Relaxed structures: NiSbS

Films of NiSbS with (001) faces were cut to different thicknesses. Each has the bulk's composition, and bare surfaces. The in-plane lattice was held at the bulk's, and all atoms relaxed.

The (001) surface of NiSbS (P213), 5.9 Å film, relaxed in r2SCAN (VASP):
12
Lattice="5.9292 0 0 0 5.9292 0 0 0 17.4739" pbc="T T F"
Sb 3.721 3.806 6.496
S 5.069 0.808 6.704
Ni 5.901 2.761 7.342
Ni 3.115 0.077 7.567
S 2.199 2.231 7.763
Sb 0.744 5.139 7.761
Sb 5.185 2.174 9.713
S 3.73 5.196 9.711
Ni 2.814 3.042 9.907
Ni 0.029 5.726 10.132
S 0.86 3.773 10.77
Sb 2.208 0.842 10.978

The (001) surface of NiSbS (P213), 8.8 Å film, relaxed in r2SCAN (VASP):
18
Lattice="5.9292 0 0 0 5.9292 0 0 0 20.403" pbc="T T F"
Sb 3.765 3.953 6.438
S 5.118 0.937 6.653
Ni 0.028 2.922 7.307
Ni 3.136 0.227 7.519
S 2.261 2.377 7.787
Sb 0.749 5.275 7.785
Sb 5.192 2.211 9.548
S 3.741 5.199 9.529
Ni 2.889 3.104 10.138
Ni 5.853 5.79 10.265
Sb 2.227 0.754 10.855
S 0.777 3.695 10.874
S 5.225 0.587 12.616
Sb 3.714 3.618 12.618
Ni 0.172 2.738 12.884
Ni 2.993 0.043 13.096
S 2.154 2.027 13.75
Sb 0.8 4.941 13.965

The (001) surface of NiSbS (P213), 11.7 Å film, relaxed in r2SCAN (VASP):
24
Lattice="5.9292 0 0 0 5.9292 0 0 0 23.332" pbc="T T F"
Sb 3.76 3.868 6.399
S 5.14 0.84 6.595
Ni 0.04 2.853 7.263
Ni 3.141 0.15 7.463
S 2.269 2.295 7.756
Sb 0.753 5.209 7.772
Sb 5.167 2.152 9.49
S 3.714 5.144 9.514
Ni 2.87 3.012 10.115
Ni 5.843 5.739 10.267
Sb 2.225 0.69 10.899
S 0.735 3.623 10.925
S 5.194 0.658 12.407
Sb 3.705 3.654 12.433
Ni 0.086 2.775 13.065
Ni 3.059 0.048 13.217
S 2.215 2.18 13.818
Sb 0.762 5.116 13.842
Sb 5.176 2.244 15.56
S 3.66 5.259 15.576
Ni 2.788 3.115 15.869
Ni 5.889 5.817 16.069
S 0.789 3.805 16.737
Sb 2.17 0.904 16.933
